Relaxed structures from a DFT study of Cd on Al's site in AlN (P63mc)

They can include metastable forms and reference structures, such as a clean host or a free molecule. Learned potentials proposed many of the starting structures, and made any amorphous part.

A periodic cell (Al31CdN32, charge -1), relaxed in r2SCAN:
64
Lattice="7.7677 2.6908 -4.9791 -1.5535 8.0724 -4.9791 7.7677 2.6908 4.9791" pbc="T T T"
N 4.657 9.877 -8.058
N 7.775 9.866 -8.05
Al 3.112 8.971 -7.461
Al 6.211 8.982 -7.465
N 7.76 6.535 -5.659
N 4.662 6.277 -5.559
N 3.149 8.964 -5.568
N 6.202 9.01 -5.573
N 9.345 8.995 -5.569
N 10.865 11.626 -5.569
Al 3.108 7.174 -4.982
Al 6.207 7.216 -4.982
Al 9.319 7.206 -4.984
Al 4.664 9.872 -4.965
Al 7.775 9.854 -4.974
Al 10.876 9.865 -4.969
Al 12.401 12.543 -4.984
Cd 7.771 4.482 -4.946
N 1.57 4.493 -3.085
N 4.658 4.483 -3.071
N 10.878 4.478 -3.071
N 3.11 7.173 -3.084
N 6.214 7.178 -3.072
N 9.31 7.173 -3.078
N 12.398 7.19 -3.088
N 4.661 9.847 -3.086
N 7.768 9.839 -3.091
N 10.873 9.867 -3.069
N 13.953 9.884 -3.088
N 7.767 4.484 -2.755
Al 3.103 3.585 -2.484
Al 1.562 6.276 -2.484
Al 4.663 6.277 -2.493
Al 10.862 6.274 -2.486
Al 3.112 8.962 -2.484
Al 6.214 8.973 -2.484
Al 9.322 8.963 -2.482
Al 12.427 8.97 -2.478
Al 6.198 3.582 -2.432
Al 9.335 3.578 -2.431
Al 7.764 6.294 -2.432
N 1.782 0.765 -0.682
N 13.755 6.156 -0.68
N 3.098 3.583 -0.584
N 4.656 6.28 -0.594
N 10.833 6.267 -0.594
N 9.346 8.934 -0.589
N 6.213 8.978 -0.585
N 6.177 3.585 -0.535
N 9.345 3.574 -0.536
N 7.751 6.311 -0.535
Al 3.143 1.777 -0.002
Al 4.637 4.493 0.01
Al 7.762 4.487 -0.022
Al 10.889 4.483 0.005
Al 6.195 7.19 0.01
Al 9.317 7.169 0.014
Al 12.389 7.16 -0.003
Al 7.8 9.843 -0.002
N 7.765 4.485 1.905
N 10.898 4.497 1.889
Al 6.186 3.578 2.469
Al 9.347 3.572 2.464
Al 7.762 6.306 2.469

A periodic cell (Al31CdN32, charge +1, atomic moments summing to 1.5 μB), relaxed in r2SCAN:
64
Lattice="7.7677 2.6908 -4.9791 -1.5535 8.0724 -4.9791 7.7677 2.6908 4.9791" pbc="T T T"
N 4.661 9.874 -8.056
N 7.772 9.862 -8.053
Al 3.111 8.964 -7.461
Al 6.214 8.977 -7.468
N 4.661 6.277 -5.564
N 7.744 6.535 -5.641
N 3.155 8.965 -5.569
N 6.208 9.005 -5.573
N 9.329 8.99 -5.575
N 10.86 11.642 -5.576
Cd 7.802 4.463 -5.006
Al 3.104 7.176 -4.982
Al 6.16 7.235 -4.962
Al 9.361 7.21 -4.961
Al 4.667 9.871 -4.97
Al 7.769 9.86 -4.975
Al 10.88 9.863 -4.965
Al 12.417 12.506 -4.962
N 1.56 4.487 -3.077
N 4.653 4.488 -3.069
N 10.88 4.482 -3.074
N 3.107 7.175 -3.085
N 6.207 7.179 -3.068
N 9.313 7.17 -3.076
N 12.405 7.188 -3.087
N 7.771 9.848 -3.086
N 4.662 9.859 -3.078
N 10.871 9.868 -3.074
N 13.959 9.88 -3.087
N 7.767 4.484 -2.795
Al 3.101 3.58 -2.484
Al 1.563 6.278 -2.495
Al 4.651 6.283 -2.485
Al 10.867 6.274 -2.489
Al 3.111 8.961 -2.495
Al 6.217 8.978 -2.484
Al 9.327 8.968 -2.482
Al 12.42 8.973 -2.485
Al 6.157 3.562 -2.435
Al 9.375 3.556 -2.443
Al 7.761 6.339 -2.435
N 1.779 0.766 -0.651
N 13.747 6.171 -0.661
N 3.104 3.58 -0.584
N 9.324 3.585 -0.551
N 4.653 6.282 -0.59
N 10.839 6.264 -0.594
N 9.348 8.929 -0.59
N 6.218 8.975 -0.584
N 6.2 3.595 -0.545
N 7.754 6.285 -0.545
Al 3.174 1.784 0.006
Al 4.642 4.5 0.003
Al 7.765 4.485 0.024
Al 10.88 4.486 0.004
Al 6.191 7.183 0.003
Al 9.319 7.167 0.01
Al 12.348 7.191 0.017
Al 7.808 9.813 0.006
N 7.769 4.483 1.946
N 10.892 4.49 1.893
Al 6.179 3.583 2.438
Al 7.754 6.31 2.437
Al 9.357 3.567 2.461

A periodic cell (Al31CdN32, atomic moments summing to 0.7 μB), relaxed in r2SCAN:
64
Lattice="7.7677 2.6908 -4.9791 -1.5535 8.0724 -4.9791 7.7677 2.6908 4.9791" pbc="T T T"
N 4.658 9.881 -8.068
N 7.771 9.871 -8.056
Al 3.111 8.973 -7.469
Al 6.209 8.984 -7.474
N 4.659 6.281 -5.566
N 7.751 6.544 -5.631
N 3.147 8.971 -5.576
N 6.203 9.014 -5.582
N 9.335 8.997 -5.573
N 10.857 11.632 -5.574
Cd 7.768 4.478 -4.986
Al 3.104 7.179 -4.987
Al 6.174 7.236 -4.973
Al 9.342 7.219 -4.97
Al 4.664 9.878 -4.98
Al 7.77 9.861 -4.979
Al 10.874 9.868 -4.971
Al 12.398 12.541 -4.992
N 1.555 4.492 -3.075
N 4.651 4.493 -3.08
N 10.88 4.489 -3.076
N 3.104 7.18 -3.09
N 6.206 7.186 -3.073
N 9.316 7.179 -3.076
N 12.404 7.192 -3.1
N 7.766 9.848 -3.093
N 4.657 9.855 -3.099
N 10.871 9.872 -3.075
N 13.958 9.883 -3.087
N 7.78 4.51 -2.783
Al 3.1 3.588 -2.489
Al 6.175 3.58 -2.459
Al 1.559 6.283 -2.488
Al 4.652 6.286 -2.495
Al 10.87 6.282 -2.485
Al 3.112 8.967 -2.489
Al 6.208 8.983 -2.489
Al 9.324 8.973 -2.484
Al 12.421 8.973 -2.486
Al 9.364 3.573 -2.441
Al 7.762 6.338 -2.432
N 1.774 0.766 -0.662
N 13.765 6.171 -0.678
N 3.099 3.586 -0.589
N 6.195 3.6 -0.563
N 4.653 6.287 -0.598
N 10.829 6.271 -0.591
N 9.343 8.935 -0.591
N 6.209 8.98 -0.589
N 9.327 3.587 -0.549
N 7.748 6.303 -0.54
Al 3.155 1.787 0
Al 4.641 4.503 -0.004
Al 7.763 4.495 0.009
Al 10.885 4.488 0
Al 6.188 7.193 0.004
Al 9.315 7.173 0.013
Al 12.38 7.171 -0.009
Al 7.798 9.826 -0.002
N 7.759 4.485 1.927
N 10.886 4.494 1.892
Al 6.175 3.574 2.464
Al 9.342 3.569 2.463
Al 7.752 6.304 2.46

A periodic cell (Al31CdN32, charge -3), relaxed in r2SCAN:
64
Lattice="7.7677 2.6908 -4.9791 -1.5535 8.0724 -4.9791 7.7677 2.6908 4.9791" pbc="T T T"
N 4.639 9.837 -8.029
N 7.781 9.863 -8.038
Al 3.092 8.964 -7.452
Al 6.207 8.973 -7.459
N 7.763 6.491 -5.716
N 4.64 6.272 -5.567
N 3.122 8.944 -5.568
N 9.356 8.948 -5.556
N 6.215 8.971 -5.574
N 10.895 11.606 -5.544
Al 6.225 7.148 -4.986
Al -0.016 7.215 -4.981
Al 3.098 7.174 -4.969
Al 9.295 7.153 -4.984
Al 4.657 9.849 -5.021
Al 7.79 9.808 -4.956
Al 10.869 9.854 -4.961
Al 12.424 12.632 -4.972
Cd 7.608 4.393 -4.866
N 12.351 7.229 -3.166
N 4.676 9.797 -3.162
N 1.567 4.495 -3.075
N 4.62 4.486 -3.058
N 10.894 4.474 -3.069
N 3.104 7.179 -3.071
N 6.216 7.169 -3.069
N 9.306 7.17 -3.072
N 7.76 9.816 -3.081
N 10.847 9.86 -3.063
N 13.925 9.884 -3.085
Al 6.289 3.63 -2.574
Al 3.091 3.58 -2.481
Al 1.56 6.265 -2.466
Al 4.66 6.271 -2.499
Al 10.88 6.275 -2.467
Al 3.14 8.988 -2.457
Al 6.202 8.968 -2.49
Al 9.306 8.96 -2.462
Al 12.405 8.966 -2.487
Al 9.377 3.566 -2.369
Al 7.769 6.313 -2.378
N 7.861 4.524 -2.196
N 13.526 6.041 -0.948
N 1.753 0.801 -0.738
N 6.113 3.54 -0.557
N 3.074 3.568 -0.592
N 4.648 6.289 -0.61
N 10.796 6.282 -0.575
N 6.191 9.002 -0.595
N 9.325 8.968 -0.57
N 9.458 3.494 -0.461
N 7.729 6.434 -0.468
Al 7.778 4.491 -0.247
Al 3.112 1.77 -0.011
Al 4.62 4.485 -0.048
Al 10.928 4.486 0.018
Al 12.437 7.143 -0.005
Al 6.163 7.228 0.02
Al 9.306 7.204 0.037
N 7.75 4.478 1.793
N 10.9 4.504 1.893
Al 6.152 3.563 2.301
Al 9.314 3.583 2.41
Al 7.748 6.273 2.415

A periodic cell (Al31CdN32, charge -2, atomic moments summing to 0.5 μB), relaxed in r2SCAN:
64
Lattice="7.7677 2.6908 -4.9791 -1.5535 8.0724 -4.9791 7.7677 2.6908 4.9791" pbc="T T T"
N 4.642 9.866 -8.052
N 7.775 9.851 -8.049
Al 3.092 8.966 -7.453
Al 6.203 8.974 -7.465
N 7.739 6.561 -5.736
N 4.641 6.28 -5.565
N 3.123 8.958 -5.56
N 6.186 9.004 -5.574
N 9.35 8.965 -5.565
N 10.881 11.621 -5.563
Al 3.091 7.173 -4.977
Al 6.205 7.193 -4.993
Al 9.288 7.16 -4.984
Al 7.777 9.825 -4.98
Al 4.642 9.854 -4.962
Al 10.869 9.857 -4.969
Al 12.412 12.569 -4.984
Cd 7.776 4.497 -4.868
N 1.573 4.487 -3.101
N 4.647 4.476 -3.074
N 10.884 4.466 -3.064
N 3.103 7.165 -3.079
N 6.204 7.176 -3.076
N 9.305 7.177 -3.071
N 12.379 7.196 -3.094
N 4.658 9.836 -3.09
N 7.756 9.822 -3.104
N 10.856 9.867 -3.071
N 13.924 9.884 -3.105
Al 3.092 3.58 -2.489
N 7.756 4.467 -2.453
Al 1.555 6.256 -2.477
Al 4.66 6.268 -2.498
Al 10.855 6.267 -2.486
Al 3.117 8.959 -2.475
Al 6.206 8.969 -2.488
Al 9.307 8.967 -2.477
Al 12.407 8.97 -2.483
Al 6.175 3.567 -2.415
Al 9.342 3.564 -2.422
Al 7.757 6.292 -2.433
N 1.785 0.746 -0.751
N 13.747 6.158 -0.727
N 3.082 3.579 -0.594
N 4.647 6.273 -0.601
N 10.832 6.266 -0.595
N 9.334 8.94 -0.586
N 6.201 8.979 -0.593
N 9.395 3.533 -0.517
N 6.115 3.55 -0.512
N 7.743 6.36 -0.524
Al 7.756 4.477 -0.181
Al 3.094 1.774 -0.005
Al 4.61 4.486 0.01
Al 10.904 4.479 0.002
Al 6.18 7.198 0.001
Al 9.317 7.176 0.007
Al 12.405 7.16 -0.01
Al 7.777 9.86 -0.009
N 7.754 4.482 1.825
N 10.898 4.5 1.878
Al 6.189 3.584 2.428
Al 9.325 3.573 2.412
Al 7.748 6.294 2.41

A periodic cell (Al77CdN78, charge -1), relaxed in r2SCAN:
156
Lattice="10.8748 2.6908 4.9791 6.2141 5.3816 -9.9581 -1.5535 8.0724 9.9581" pbc="T T T"
Al 7.78 6.276 -7.404
N 10.873 6.278 -5.558
N 4.626 6.262 -5.51
N 7.794 6.266 -5.506
Al 4.65 4.477 -4.957
Al 7.767 4.483 -4.955
Al 6.209 7.182 -5.016
Al 9.329 7.18 -4.956
Al 12.427 7.179 -4.978
N 4.662 4.481 -3.062
N 7.767 4.48 -3.06
N 6.212 7.181 -3.09
N 9.328 7.181 -3.06
N 12.427 7.179 -3.073
N 15.531 7.177 -3.067
N 7.772 9.869 -3.063
N 10.867 9.874 -3.07
N 13.977 9.867 -3.066
Al 3.103 3.587 -2.482
Al 6.212 3.585 -2.478
Al 4.664 6.283 -2.493
Al 7.761 6.285 -2.5
Al 10.878 6.279 -2.481
Al 13.982 6.279 -2.489
Al 6.212 8.969 -2.491
Al 9.321 8.974 -2.476
Al 12.424 8.976 -2.486
Al 15.519 8.964 -2.429
N 3.106 3.59 -0.581
N 6.214 3.586 -0.583
N 4.665 6.281 -0.587
N 7.764 6.283 -0.6
N 10.877 6.274 -0.585
N 13.979 6.277 -0.595
N 6.214 8.969 -0.584
N 9.327 8.963 -0.583
N 12.421 8.973 -0.588
N 7.794 11.623 -0.576
N 4.664 11.668 -0.58
N 10.88 11.657 -0.579
N 13.982 11.662 -0.576
Al 3.145 1.783 0.009
Al 4.658 4.485 0.002
Al 7.762 4.493 -0.007
Al 10.877 4.485 0.022
Al 3.122 7.192 0.005
Al 6.215 7.176 0.001
Al 9.319 7.172 -0.007
Al 12.432 7.179 -0.004
Al 4.665 9.878 0.004
Al 7.776 9.851 0.008
Al 10.872 9.864 0.012
Al 13.968 9.868 0.023
Al 6.246 12.539 0.009
Al 9.325 12.559 0.007
Al 12.43 12.559 0.01
N 3.11 1.795 1.918
N 1.549 4.493 1.912
N 4.65 4.491 1.903
N 7.748 4.499 1.877
N 10.875 4.486 1.921
N 3.111 7.183 1.905
N 6.208 7.18 1.903
N 9.302 7.185 1.878
N 12.445 7.188 1.881
N 4.661 9.874 1.906
N 7.761 9.867 1.907
N 10.871 9.863 1.912
N 13.979 9.876 1.918
N 6.216 12.562 1.917
N 9.32 12.56 1.911
N 12.424 12.554 1.909
N 15.528 12.563 1.921
N -0.003 1.798 2.224
Al 3.096 3.589 2.497
Al 6.208 3.598 2.499
Al 9.29 3.576 2.481
Al 1.557 6.283 2.493
Al 4.658 6.282 2.499
Al 7.766 6.281 2.49
Al 10.874 6.312 2.479
Al 3.109 8.974 2.493
Al 6.21 8.973 2.497
Al 9.313 8.968 2.501
Al 12.431 8.971 2.505
Al 4.659 11.672 2.497
Al 7.764 11.662 2.498
Al 10.87 11.658 2.497
Al 13.979 11.666 2.506
Al 12.433 14.349 2.505
Al 9.324 14.356 2.5
N 9.091 3.461 4.308
N 10.872 6.542 4.307
N -0.007 3.63 4.448
N 3.089 3.591 4.402
N 6.16 3.592 4.397
N 1.56 6.288 4.392
N 4.653 6.286 4.399
N 7.76 6.282 4.392
N 3.108 8.974 4.389
N 6.208 8.973 4.398
N 9.292 9.009 4.397
N 12.451 9.014 4.401
N 4.658 11.665 4.403
N 7.76 11.668 4.399
N 10.866 11.655 4.395
N 13.986 11.673 4.403
N 12.404 14.311 4.401
Al 1.55 4.5 5.001
Al 4.636 4.491 4.989
Al 7.727 4.474 4.983
Cd 10.874 4.486 5.015
Al 3.104 7.186 4.989
Al 6.213 7.176 4.986
Al 9.311 7.211 4.981
Al 12.432 7.215 4.983
Al 1.554 9.87 4.974
Al 4.656 9.87 4.985
Al 7.754 9.882 4.988
Al 10.87 9.864 4.981
Al 12.418 12.541 4.99
Al 9.318 12.558 4.984
Al 13.952 15.228 4.984
N 0.002 7.157 6.861
N 3.105 7.182 6.89
N 6.213 7.177 6.887
N 9.318 7.18 6.889
N 1.57 9.877 6.859
N 4.665 9.868 6.882
N 7.763 9.873 6.887
N 10.873 9.867 6.884
N 9.319 12.559 6.884
N 12.424 12.552 6.889
Al 1.552 6.279 7.487
Al 4.659 6.284 7.481
Al 7.771 6.277 7.477
Al 10.871 6.3 7.529
Al 0.028 8.955 7.462
Al 3.109 8.978 7.483
Al 6.214 8.97 7.475
Al 9.318 8.969 7.47
Al 7.768 11.663 7.481
Al 10.87 11.659 7.475
N 0.228 8.843 9.289
N 3.159 8.972 9.38
N 6.226 8.969 9.371
N 9.321 8.975 9.364
N 7.769 11.664 9.377
N 10.873 11.66 9.372
Al 9.312 7.191 9.983
Al 4.685 9.87 9.975
Al 7.774 9.866 9.957
Al 10.875 9.863 9.955
N 7.767 9.851 11.841
N 4.668 9.872 11.874
Al 9.321 8.979 12.457

A periodic cell (Al31CdN32, charge +1, net moment 2 μB), relaxed in HSE06:
64
Lattice="7.7677 2.6908 -4.9791 -1.5535 8.0724 -4.9791 7.7677 2.6908 4.9791" pbc="T T T"
N 7.774 9.857 -8.051
N 4.66 9.875 -8.05
Al 3.106 8.965 -7.458
Al 6.215 8.976 -7.464
N 4.655 6.28 -5.562
N 7.741 6.521 -5.635
N 3.155 8.97 -5.566
N 6.209 8.998 -5.571
N 9.33 8.978 -5.572
N 10.871 11.646 -5.572
Al 4.582 4.507 -4.955
Cd 7.822 4.451 -5.035
Al 3.098 7.181 -4.981
Al 6.153 7.232 -4.955
Al 9.363 7.204 -4.953
Al 4.67 9.871 -4.969
Al 7.77 9.854 -4.977
Al 10.876 9.864 -4.965
Al 12.423 12.506 -4.953
N 1.555 4.483 -3.078
N 4.645 4.489 -3.065
N 10.886 4.482 -3.073
N 3.105 7.175 -3.084
N 6.203 7.185 -3.065
N 9.313 7.171 -3.071
N 12.405 7.189 -3.086
N 7.769 9.847 -3.092
N 4.662 9.865 -3.078
N 10.869 9.868 -3.073
N 13.958 9.879 -3.087
N 7.759 4.49 -2.817
Al 3.094 3.578 -2.48
Al 9.381 3.553 -2.453
Al 1.564 6.273 -2.491
Al 4.65 6.284 -2.482
Al 10.869 6.273 -2.485
Al 3.117 8.961 -2.491
Al 6.215 8.984 -2.48
Al 9.323 8.971 -2.478
Al 12.418 8.974 -2.484
Al 6.148 3.563 -2.435
Al 7.756 6.348 -2.435
N 1.766 0.774 -0.653
N 13.758 6.18 -0.656
N 3.104 3.577 -0.581
N 9.33 3.582 -0.563
N 4.651 6.283 -0.588
N 10.847 6.268 -0.592
N 9.344 8.927 -0.586
N 6.221 8.977 -0.58
N 6.199 3.595 -0.549
N 7.753 6.287 -0.548
Al 3.163 1.777 0.005
Al 4.642 4.5 0.004
Al 7.77 4.483 0.011
Al 10.886 4.487 0.002
Al 6.19 7.183 0.004
Al 9.322 7.164 0.009
Al 7.809 9.826 0.005
N 7.774 4.481 1.936
N 10.892 4.493 1.887
Al 6.182 3.587 2.431
Al 7.752 6.306 2.429
Al 9.365 3.562 2.465

A periodic cell (Al31CdN32, charge -1), relaxed in HSE06:
64
Lattice="7.7677 2.6908 -4.9791 -1.5535 8.0724 -4.9791 7.7677 2.6908 4.9791" pbc="T T T"
N 4.658 9.874 -8.053
N 7.775 9.864 -8.048
Al 3.109 8.974 -7.456
Al 6.212 8.977 -7.464
N 7.758 6.511 -5.655
N 4.66 6.278 -5.56
N 3.146 8.968 -5.562
N 6.203 9.008 -5.571
N 9.35 8.986 -5.562
N 10.874 11.625 -5.562
Cd 7.769 4.483 -4.951
Al 0.028 7.159 -4.98
Al 3.106 7.175 -4.981
Al 6.209 7.211 -4.984
Al 9.313 7.195 -4.981
Al 7.779 9.848 -4.976
Al 4.665 9.871 -4.964
Al 10.879 9.863 -4.967
Al 12.405 12.553 -4.981
N 1.568 4.491 -3.084
N 4.658 4.484 -3.073
N 10.881 4.478 -3.07
N 3.105 7.176 -3.083
N 6.212 7.178 -3.072
N 9.313 7.173 -3.075
N 12.4 7.194 -3.091
N 4.662 9.85 -3.084
N 7.766 9.843 -3.091
N 10.865 9.871 -3.066
N 13.951 9.881 -3.09
N 7.77 4.483 -2.782
Al 3.105 3.585 -2.484
Al 1.561 6.273 -2.477
Al 4.661 6.277 -2.497
Al 10.866 6.275 -2.485
Al 3.114 8.965 -2.477
Al 6.214 8.972 -2.484
Al 9.317 8.963 -2.476
Al 12.421 8.972 -2.479
Al 6.201 3.585 -2.438
Al 9.336 3.579 -2.433
Al 7.763 6.29 -2.438
N 1.761 0.776 -0.676
N 13.775 6.169 -0.675
N 3.098 3.583 -0.585
N 4.657 6.28 -0.597
N 10.835 6.268 -0.592
N 9.341 8.935 -0.582
N 6.213 8.979 -0.584
N 6.178 3.583 -0.54
N 9.351 3.57 -0.535
N 7.752 6.312 -0.539
Al 3.134 1.777 -0.002
Al 4.638 4.492 0.007
Al 7.766 4.486 -0.034
Al 10.895 4.483 0.003
Al 6.196 7.19 0.007
Al 9.319 7.168 0.015
Al 12.394 7.161 -0.005
N 7.764 4.487 1.895
N 10.894 4.496 1.887
Al 6.187 3.581 2.47
Al 9.342 3.575 2.467
Al 7.76 6.305 2.47

A periodic cell (Al31CdN32, net moment 1 μB), relaxed in HSE06:
64
Lattice="7.7677 2.6908 -4.9791 -1.5535 8.0724 -4.9791 7.7677 2.6908 4.9791" pbc="T T T"
N 4.656 9.865 -8.059
N 7.774 9.857 -8.052
Al 3.107 8.964 -7.462
Al 6.212 8.974 -7.466
N 4.662 6.278 -5.565
N 7.76 6.519 -5.625
N 3.15 8.971 -5.569
N 6.203 9.009 -5.574
N 9.345 8.994 -5.571
N 10.865 11.627 -5.571
Cd 7.771 4.483 -5.04
Al 3.106 7.176 -4.988
Al 6.194 7.222 -4.981
Al 9.33 7.212 -4.981
Al 4.668 9.873 -4.973
Al 7.775 9.852 -4.982
Al 10.877 9.865 -4.972
Al 12.401 12.531 -4.981
N 1.557 4.486 -3.087
N 4.647 4.488 -3.075
N 10.886 4.483 -3.073
N 3.105 7.177 -3.09
N 6.204 7.186 -3.075
N 9.32 7.18 -3.08
N 12.409 7.187 -3.093
N 4.661 9.862 -3.088
N 7.769 9.851 -3.092
N 10.874 9.867 -3.073
N 13.962 9.877 -3.092
N 7.768 4.485 -2.791
Al -0.009 3.624 -2.5
Al 3.095 3.583 -2.487
Al 6.149 3.556 -2.453
Al 1.566 6.272 -2.484
Al 4.653 6.283 -2.494
Al 10.87 6.279 -2.487
Al 7.763 6.351 -2.453
Al 3.119 8.962 -2.485
Al 6.212 8.982 -2.487
Al 9.326 8.972 -2.483
Al 12.425 8.971 -2.484
Al 9.384 3.551 -2.447
N 1.768 0.773 -0.646
N 3.102 3.584 -0.588
N 6.2 3.597 -0.563
N 9.326 3.585 -0.559
N 13.77 6.165 -0.646
N 4.656 6.281 -0.597
N 7.752 6.286 -0.563
N 10.835 6.268 -0.595
N 9.341 8.931 -0.59
N 6.214 8.975 -0.588
Al 3.155 1.785 0.001
Al 4.642 4.498 0
Al 7.765 4.486 0.022
Al 10.891 4.486 -0.003
Al 6.193 7.185 0
Al 9.319 7.165 0.006
Al 12.378 7.17 -0.002
Al 7.799 9.829 0.001
N 7.765 4.486 1.937
N 10.889 4.491 1.887
Al 6.178 3.577 2.479
Al 9.354 3.569 2.473

A periodic cell (Al31CdN32, charge -3), relaxed in HSE06:
64
Lattice="7.7677 2.6908 -4.9791 -1.5535 8.0724 -4.9791 7.7677 2.6908 4.9791" pbc="T T T"
N 4.639 9.836 -8.036
N 7.781 9.86 -8.03
Al 3.094 8.969 -7.451
Al 6.203 8.971 -7.459
N 7.76 6.475 -5.705
N 4.638 6.278 -5.57
N 3.118 8.949 -5.567
N 6.218 8.973 -5.575
N 9.355 8.941 -5.55
N 10.895 11.599 -5.541
Al 9.292 7.145 -4.983
Al -0.015 7.214 -4.974
Al 3.095 7.178 -4.969
Al 6.224 7.15 -4.987
Al 4.658 9.849 -5.027
Al 7.792 9.805 -4.951
Al 10.872 9.848 -4.964
Al 12.425 12.63 -4.979
Cd 7.615 4.396 -4.904
N 12.353 7.234 -3.171
N 4.679 9.801 -3.166
N 1.564 4.491 -3.07
N 4.62 4.488 -3.063
N 10.894 4.474 -3.068
N 3.097 7.187 -3.071
N 6.216 7.164 -3.069
N 9.314 7.169 -3.069
N 7.762 9.816 -3.074
N 10.843 9.865 -3.065
N 13.924 9.883 -3.086
Al 6.29 3.63 -2.582
Al 3.095 3.582 -2.479
Al 1.562 6.262 -2.462
Al 4.652 6.274 -2.506
Al 10.89 6.274 -2.464
Al 3.144 8.995 -2.454
Al 6.199 8.966 -2.492
Al 9.309 8.959 -2.457
Al 12.401 8.97 -2.49
Al 9.381 3.565 -2.368
Al 7.773 6.32 -2.379
N 7.866 4.529 -2.194
N 13.524 6.045 -0.948
N 1.739 0.802 -0.729
N 6.117 3.542 -0.558
N 3.074 3.565 -0.59
N 4.653 6.288 -0.615
N 10.789 6.279 -0.572
N 6.196 9.003 -0.597
N 9.323 8.967 -0.565
N 9.456 3.491 -0.462
N 7.728 6.43 -0.474
Al 7.778 4.488 -0.241
Al 4.622 4.484 -0.052
Al 3.106 1.768 -0.01
Al 10.929 4.483 0.015
Al 12.431 7.149 -0.012
Al 6.164 7.229 0.019
Al 9.303 7.204 0.042
N 7.752 4.479 1.802
N 10.898 4.505 1.891
Al 6.151 3.566 2.302
Al 9.314 3.584 2.417
Al 7.744 6.273 2.421

A periodic cell (Al31CdN32, charge -2, net moment 1 μB), relaxed in HSE06:
64
Lattice="7.7677 2.6908 -4.9791 -1.5535 8.0724 -4.9791 7.7677 2.6908 4.9791" pbc="T T T"
N 4.645 9.862 -8.053
N 7.773 9.848 -8.047
Al 6.203 8.967 -7.461
Al 3.091 8.968 -7.45
N 7.738 6.547 -5.732
N 4.639 6.28 -5.564
N 3.125 8.961 -5.557
N 6.185 9.004 -5.57
N 9.352 8.965 -5.558
N 10.887 11.621 -5.56
Al 3.089 7.175 -4.978
Al 6.205 7.19 -4.995
Al 9.285 7.157 -4.985
Al 7.777 9.824 -4.979
Al 4.643 9.856 -4.959
Al 10.872 9.858 -4.969
Al 12.414 12.575 -4.986
Cd 7.776 4.497 -4.894
N 1.573 4.485 -3.1
N 4.648 4.479 -3.078
N 10.882 4.471 -3.064
N 3.095 7.169 -3.078
N 6.201 7.173 -3.076
N 9.307 7.177 -3.07
N 12.381 7.2 -3.097
N 4.659 9.837 -3.087
N 7.755 9.82 -3.103
N 10.852 9.869 -3.07
N 13.922 9.88 -3.108
Al 3.095 3.58 -2.489
N 7.754 4.464 -2.452
Al 1.552 6.253 -2.471
Al 4.653 6.27 -2.501
Al 10.86 6.271 -2.484
Al 3.116 8.963 -2.473
Al 6.205 8.967 -2.487
Al 9.306 8.967 -2.471
Al 12.405 8.972 -2.482
Al 6.172 3.564 -2.418
Al 9.341 3.563 -2.423
Al 7.757 6.291 -2.436
N 1.77 0.752 -0.747
N 13.765 6.167 -0.723
N 3.081 3.576 -0.593
N 4.649 6.273 -0.604
N 10.832 6.266 -0.594
N 9.333 8.937 -0.58
N 6.203 8.981 -0.591
N 6.114 3.549 -0.516
N 9.399 3.533 -0.517
N 7.744 6.36 -0.526
Al 7.757 4.475 -0.19
Al 3.091 1.77 -0.005
Al 4.611 4.485 0.008
Al 10.908 4.478 0.001
Al 6.181 7.198 0
Al 9.318 7.173 0.009
Al 12.409 7.159 -0.015
Al 7.779 9.864 -0.008
N 7.756 4.483 1.821
N 10.897 4.501 1.877
Al 6.191 3.587 2.428
Al 9.324 3.573 2.413
Al 7.747 6.293 2.413

A periodic cell (Al31CdN32, charge +1, net moment 2 μB), relaxed in DD-RSH-CAM:
64
Lattice="7.7677 2.6908 -4.9791 -1.5535 8.0724 -4.9791 7.7677 2.6908 4.9791" pbc="T T T"
N 4.663 9.877 -8.051
N 7.775 9.862 -8.052
Al 3.111 8.965 -7.459
Al 6.217 8.978 -7.462
N 4.658 6.279 -5.561
N 7.74 6.538 -5.64
N 3.157 8.964 -5.568
N 6.208 8.998 -5.57
N 9.33 8.981 -5.573
N 10.869 11.645 -5.572
Cd 7.83 4.447 -5.046
Al 4.573 4.51 -4.951
Al 3.102 7.177 -4.979
Al 6.148 7.237 -4.951
Al 4.668 9.87 -4.971
Al 7.77 9.853 -4.974
Al 10.875 9.865 -4.966
Al 12.416 12.496 -4.95
Al 9.368 7.215 -4.95
N 1.554 4.484 -3.08
N 4.643 4.489 -3.063
N 10.881 4.479 -3.072
N 3.105 7.176 -3.081
N 6.201 7.187 -3.063
N 9.313 7.167 -3.072
N 12.402 7.189 -3.088
N 7.772 9.844 -3.091
N 4.661 9.865 -3.081
N 10.87 9.869 -3.073
N 13.957 9.881 -3.088
N 7.75 4.494 -2.808
Al 3.091 3.578 -2.481
Al 1.564 6.272 -2.49
Al 4.649 6.284 -2.479
Al 10.868 6.271 -2.483
Al 3.117 8.963 -2.49
Al 6.214 8.988 -2.481
Al 9.327 8.967 -2.48
Al 12.419 8.974 -2.483
Al 6.141 3.561 -2.43
Al 9.382 3.551 -2.444
Al 7.753 6.353 -2.43
N 1.795 0.757 -0.665
N 13.743 6.172 -0.66
N 3.099 3.577 -0.582
N 9.329 3.582 -0.56
N 4.652 6.283 -0.587
N 10.845 6.268 -0.591
N 9.35 8.927 -0.589
N 6.218 8.98 -0.582
N 6.198 3.595 -0.548
N 7.753 6.288 -0.548
Al 3.171 1.776 0.004
Al 4.64 4.498 0.004
Al 7.769 4.484 0.013
Al 10.887 4.489 0.005
Al 6.191 7.186 0.004
Al 9.321 7.166 0.008
Al 7.815 9.819 0.004
N 7.772 4.481 1.942
N 10.896 4.491 1.888
Al 6.178 3.586 2.419
Al 7.751 6.309 2.417
Al 9.373 3.558 2.465
